Relaxed structures: PdCuIn4

The amount of Au in PdCuIn4 was varied, by putting it in place of one Pd atom in cells of 48 and 24 atoms. In each cell the atoms and the lattice relaxed.

PdCuIn4 (I422), relaxed in r2SCAN+SOC (our DFT code):
{"group": "I422", "cell": {"a": 6.642, "c": 5.403}, "sites": [["Cu", "2b", 0, 0, 0.5], ["In", "8j", 0.1614, 0.3386, 0.75], ["Pd", "2a", 0, 0, 0]]}

PdCuIn4 (I422), relaxed in TM (VASP):
{"group": "I422", "cell": {"a": 6.59, "c": 5.349}, "sites": [["Cu", "2b", 0, 0, 0.5], ["In", "8j", 0.1609, 0.3391, 0.75], ["Pd", "2a", 0, 0, 0]]}

PdCuIn4 (I422), relaxed in HSE06 (our DFT code):
{"group": "I422", "cell": {"a": 6.668, "c": 5.436}, "sites": [["Cu", "2b", 0, 0, 0.5], ["In", "8j", 0.1618, 0.3382, 0.75], ["Pd", "2a", 0, 0, 0]]}

PdCuIn4 (I422), relaxed in HISS (our DFT code):
{"group": "I422", "cell": {"a": 6.636, "c": 5.425}, "sites": [["Cu", "2b", 0, 0, 0.5], ["In", "8j", 0.1621, 0.3379, 0.75], ["Pd", "2a", 0, 0, 0]]}

Au substituting for Pd in PdCuIn4 (I422), 12.5% Au, relaxed in r2SCAN (our DFT code):
{"group": "I422", "cell": {"a": 13.344, "c": 10.787}, "sites": [["Au", "2a", 0, 0, 0], ["Cu", "4d", 0, 0.5, 0.25], ["Cu", "4e", 0, 0, 0.2488], ["Cu", "8g", 0.2494, 0.2494, 0.5], ["In", "16k", 0.0802, 0.1689, 0.3747], ["In", "16k", 0.0803, 0.3307, 0.6247], ["In", "16k", 0.0814, 0.3313, 0.1245], ["In", "16k", 0.0814, 0.1742, 0.8731], ["Pd", "2b", 0, 0, 0.5], ["Pd", "4c", 0, 0.5, 0], ["Pd", "8j", 0.2494, 0.2506, 0.25]]}

Au substituting for Pd in PdCuIn4 (I422), 12.5% Au, relaxed in PBEsol (our DFT code):
{"group": "I422", "cell": {"a": 13.256, "c": 10.697}, "sites": [["Au", "2a", 0, 0, 0], ["Cu", "4d", 0, 0.5, 0.25], ["Cu", "4e", 0, 0, 0.2489], ["Cu", "8g", 0.2493, 0.2493, 0.5], ["In", "16k", 0.0801, 0.3304, 0.6248], ["In", "16k", 0.0801, 0.1691, 0.3748], ["In", "16k", 0.0812, 0.3311, 0.1245], ["In", "16k", 0.0813, 0.1741, 0.8732], ["Pd", "2b", 0, 0, 0.5], ["Pd", "4c", 0, 0.5, 0], ["Pd", "8j", 0.2495, 0.2505, 0.25]]}

Au substituting for Pd in PdCuIn4 (I422), 12.5% Au, relaxed in r2SCAN+SOC (our DFT code):
{"group": "I422", "cell": {"a": 13.336, "c": 10.78}, "sites": [["Au", "2a", 0, 0, 0], ["Cu", "4d", 0, 0.5, 0.25], ["Cu", "4e", 0, 0, 0.2485], ["Cu", "8g", 0.2494, 0.2494, 0.5], ["In", "16k", 0.0802, 0.3307, 0.6247], ["In", "16k", 0.0804, 0.1689, 0.3747], ["In", "16k", 0.0813, 0.174, 0.8733], ["In", "16k", 0.0813, 0.3313, 0.1246], ["Pd", "2b", 0, 0, 0.5], ["Pd", "4c", 0, 0.5, 0], ["Pd", "8j", 0.2495, 0.2505, 0.25]]}

Au substituting for Pd in PdCuIn4 (I422), 25% Au, relaxed in r2SCAN (our DFT code):
{"group": "I422", "cell": {"a": 9.481, "c": 10.747}, "sites": [["Au", "2a", 0, 0, 0], ["Cu", "4c", 0, 0.5, 0], ["Cu", "4e", 0, 0, 0.2491], ["In", "16k", 0.0892, 0.2492, 0.6254], ["In", "16k", 0.0922, 0.2556, 0.126], ["Pd", "2b", 0, 0, 0.5], ["Pd", "4d", 0, 0.5, 0.25]]}

Au substituting for Pd in PdCuIn4 (I422), 25% Au, relaxed in PBEsol (our DFT code):
{"group": "I422", "cell": {"a": 9.411, "c": 10.676}, "sites": [["Au", "2a", 0, 0, 0], ["Cu", "4c", 0, 0.5, 0], ["Cu", "4e", 0, 0, 0.2491], ["In", "16k", 0.0891, 0.2492, 0.6254], ["In", "16k", 0.0922, 0.2553, 0.1259], ["Pd", "2b", 0, 0, 0.5], ["Pd", "4d", 0, 0.5, 0.25]]}

Au substituting for Pd in PdCuIn4 (I422), 25% Au, relaxed in r2SCAN+SOC (our DFT code):
{"group": "I422", "cell": {"a": 9.469, "c": 10.749}, "sites": [["Au", "2a", 0, 0, 0], ["Cu", "4c", 0, 0.5, 0], ["Cu", "4e", 0, 0, 0.2489], ["In", "16k", 0.0892, 0.2492, 0.6254], ["In", "16k", 0.0921, 0.2554, 0.1259], ["Pd", "2b", 0, 0, 0.5], ["Pd", "4d", 0, 0.5, 0.25]]}

Au substituting for Pd in PdCuIn4 (I422), 25% Au, relaxed in TM (VASP):
{"group": "I422", "cell": {"a": 9.388, "c": 10.65}, "sites": [["Au", "2a", 0, 0, 0], ["Cu", "4c", 0, 0.5, 0], ["Cu", "4e", 0, 0, 0.2496], ["In", "16k", 0.0883, 0.2494, 0.6256], ["In", "16k", 0.0929, 0.2549, 0.1255], ["Pd", "2b", 0, 0, 0.5], ["Pd", "4d", 0, 0.5, 0.25]]}

Au substituting for Pd in PdCuIn4 (I422), 25% Au, relaxed in HSE06 (our DFT code):
{"group": "I422", "cell": {"a": 9.504, "c": 10.843}, "sites": [["Au", "2a", 0, 0, 0], ["Cu", "4c", 0, 0.5, 0], ["Cu", "4e", 0, 0, 0.2492], ["In", "16k", 0.0884, 0.2492, 0.6251], ["In", "16k", 0.091, 0.2556, 0.1261], ["Pd", "2b", 0, 0, 0.5], ["Pd", "4d", 0, 0.5, 0.25]]}

Au substituting for Pd in PdCuIn4 (I422), 25% Au, relaxed in HISS (our DFT code):
{"group": "I422", "cell": {"a": 9.446, "c": 10.851}, "sites": [["Au", "2a", 0, 0, 0], ["Cu", "4c", 0, 0.5, 0], ["Cu", "4e", 0, 0, 0.249], ["In", "16k", 0.088, 0.2492, 0.6251], ["In", "16k", 0.0902, 0.2555, 0.1262], ["Pd", "2b", 0, 0, 0.5], ["Pd", "4d", 0, 0.5, 0.25]]}
